Relaxed structures: RbMgBiCl6

In RbMgBiCl6, every Bi atom was replaced by Sc, As, In or Sb. Each began in the structure of RbMgBiCl6, and the atoms and the lattice relaxed within its symmetry.

RbMgBiCl6 (P312), relaxed in r2SCAN:
{"group": "P312", "cell": {"a": 6.826, "c": 7.224}, "sites": [["Bi", "1f", "2/3", "1/3", 0.5], ["Cl", "6l", 0.3107, 0.0251, 0.2948], ["Mg", "1b", 0, 0, 0.5], ["Rb", "1c", "1/3", "2/3", 0]]}

RbMgBiCl6 (P312), relaxed in r2SCAN+rVV10:
{"group": "P312", "cell": {"a": 6.805, "c": 7.0}, "sites": [["Bi", "1f", "2/3", "1/3", 0.5], ["Cl", "6l", 0.3104, 0.0269, 0.2877], ["Mg", "1b", 0, 0, 0.5], ["Rb", "1c", "1/3", "2/3", 0]]}

RbMgScCl6 (P312), relaxed in PBEsol:
{"group": "P312", "cell": {"a": 6.466, "c": 7.269}, "sites": [["Cl", "6l", 0.3354, 0.04, 0.3042], ["Mg", "1b", 0, 0, 0.5], ["Rb", "1c", "1/3", "2/3", 0], ["Sc", "1f", "2/3", "1/3", 0.5]]}

RbMgScCl6 (P312), relaxed in r2SCAN+rVV10:
{"group": "P312", "cell": {"a": 6.473, "c": 7.183}, "sites": [["Cl", "6l", 0.3341, 0.0384, 0.3013], ["Mg", "1b", 0, 0, 0.5], ["Rb", "1c", "1/3", "2/3", 0], ["Sc", "1f", "2/3", "1/3", 0.5]]}

RbMgAsCl6 (P312), relaxed in PBEsol:
{"group": "P312", "cell": {"a": 6.464, "c": 7.306}, "sites": [["As", "1f", "2/3", "1/3", 0.5], ["Cl", "6l", 0.3334, 0.0365, 0.3046], ["Mg", "1b", 0, 0, 0.5], ["Rb", "1c", "1/3", "2/3", 0]]}

RbMgAsCl6 (P312), relaxed in r2SCAN+rVV10:
{"group": "P312", "cell": {"a": 6.461, "c": 7.233}, "sites": [["As", "1f", "2/3", "1/3", 0.5], ["Cl", "6l", 0.3325, 0.0351, 0.302], ["Mg", "1b", 0, 0, 0.5], ["Rb", "1c", "1/3", "2/3", 0]]}

RbMgInCl6 (P312), relaxed in PBEsol:
{"group": "P312", "cell": {"a": 6.514, "c": 7.297}, "sites": [["Cl", "6l", 0.3306, 0.0354, 0.3029], ["In", "1f", "2/3", "1/3", 0.5], ["Mg", "1b", 0, 0, 0.5], ["Rb", "1c", "1/3", "2/3", 0]]}

RbMgInCl6 (P312), relaxed in r2SCAN+rVV10:
{"group": "P312", "cell": {"a": 6.503, "c": 7.222}, "sites": [["Cl", "6l", 0.3305, 0.0342, 0.3007], ["In", "1f", "2/3", "1/3", 0.5], ["Mg", "1b", 0, 0, 0.5], ["Rb", "1c", "1/3", "2/3", 0]]}

RbMgSbCl6 (P312), relaxed in r2SCAN:
{"group": "P312", "cell": {"a": 6.738, "c": 7.277}, "sites": [["Cl", "6l", 0.3163, 0.0275, 0.298], ["Mg", "1b", 0, 0, 0.5], ["Rb", "1c", "1/3", "2/3", 0], ["Sb", "1f", "2/3", "1/3", 0.5]]}

RbMgInCl6 (P312), held on the lattice of RbMgBiCl6, relaxed in r2SCAN:
{"group": "P312", "cell": {"a": 6.826, "c": 7.225}, "sites": [["Cl", "6l", 0.3337, 0.047, 0.3033], ["In", "1f", "2/3", "1/3", 0.5], ["Mg", "1b", 0, 0, 0.5], ["Rb", "1c", "1/3", "2/3", 0]]}

RbMgInCl6 (P312), held on the lattice of RbMgBiCl6, relaxed in PBEsol:
{"group": "P312", "cell": {"a": 6.788, "c": 7.176}, "sites": [["Cl", "6l", 0.3332, 0.0475, 0.302], ["In", "1f", "2/3", "1/3", 0.5], ["Mg", "1b", 0, 0, 0.5], ["Rb", "1c", "1/3", "2/3", 0]]}

RbMgInCl6 (P312), held on the lattice of RbMgBiCl6, relaxed in r2SCAN+rVV10:
{"group": "P312", "cell": {"a": 6.804, "c": 7.007}, "sites": [["Cl", "6l", 0.3333, 0.0479, 0.2969], ["In", "1f", "2/3", "1/3", 0.5], ["Mg", "1b", 0, 0, 0.5], ["Rb", "1c", "1/3", "2/3", 0]]}
